Computed properties of LaY3Hf2Zr2O14 (C2/m)

LaY3Hf2Zr2O14 was modelled from LaY3Ti4O14 (R-3m) by replacing Ti by Hf, then replacing 50% of the Hf by Zr in an ordered pattern.

r2SCAN: meta-GGA DFT (VASP), gave the structure
HSE06: hybrid DFT (VASP), at the r2SCAN geometry
PBEsol: plane-wave DFT (VASP), relaxed for itself

Computing times, on virtual CPUs of a shared Intel Xeon server
Method | k-points | One run
r2SCAN (VASP) | 4×4×4 | not given
r2SCAN (GPAW) | 4×4×4 | 68 min on 8 CPUs
PBEsol (VASP) | 4×4×4 | not given
LAK (VASP) | 4×4×4 | not given
v2-sregTM (VASP) | 4×4×4 | not given
HSE06 (VASP) | 2×2×2 | not given
PBE0 (VASP) | 2×2×2 | not given
One run is the wall time to compute the 22-atom cell from scratch, at fixed geometry with those k-points, plus any analysis of its bands, orbitals and charges, which differs between methods.

The crystal is monoclinic (C2/m). Its primitive cell in POSCAR format:
LaY3Hf2Zr2O14
1.0
0 -4.3131 6.09
3.7286 2.1512 6.0862
-3.7286 2.1512 6.0862
O Hf Zr Y La
14 2 2 3 1
Direct
0.1303 0.1314 0.1314
0.8697 0.8686 0.8686
0.8381 0.4188 0.8352
0.1619 0.5812 0.1648
0.8381 0.8352 0.4188
0.1619 0.1648 0.5812
0.4155 0.8397 0.8397
0.5845 0.1603 0.1603
0.5883 0.1652 0.5846
0.4117 0.8348 0.4154
0.5883 0.5846 0.1652
0.4117 0.4154 0.8348
0.1672 0.5829 0.5829
0.8328 0.4171 0.4171
0.5 0.5 0.5
0 0.5 0.5
0.5 0.5 0
0.5 0 0.5
0 0 0.5
0.5 0 0
0 0.5 0
0 0 0

Property | r2SCAN | HSE06 | PBEsol
Band gap (eV) | 3.86 | 4.91 | 3.16
Formation energy (eV/atom) | −3.894 | n/a | −3.641
Volume per atom (Å³) | 13.34 | n/a | 13.12
Harmonic-mean electron mass (m_e) | 0.761 | n/a | 0.707

In r2SCAN the gap is direct; the valence edge is mainly O p; the conduction edge is mainly Zr d and O p.

At 0 K, the machine-learned potential SevenNet-0 finds it unstable, with imaginary vibration at the zone centre (down to 70i cm⁻¹).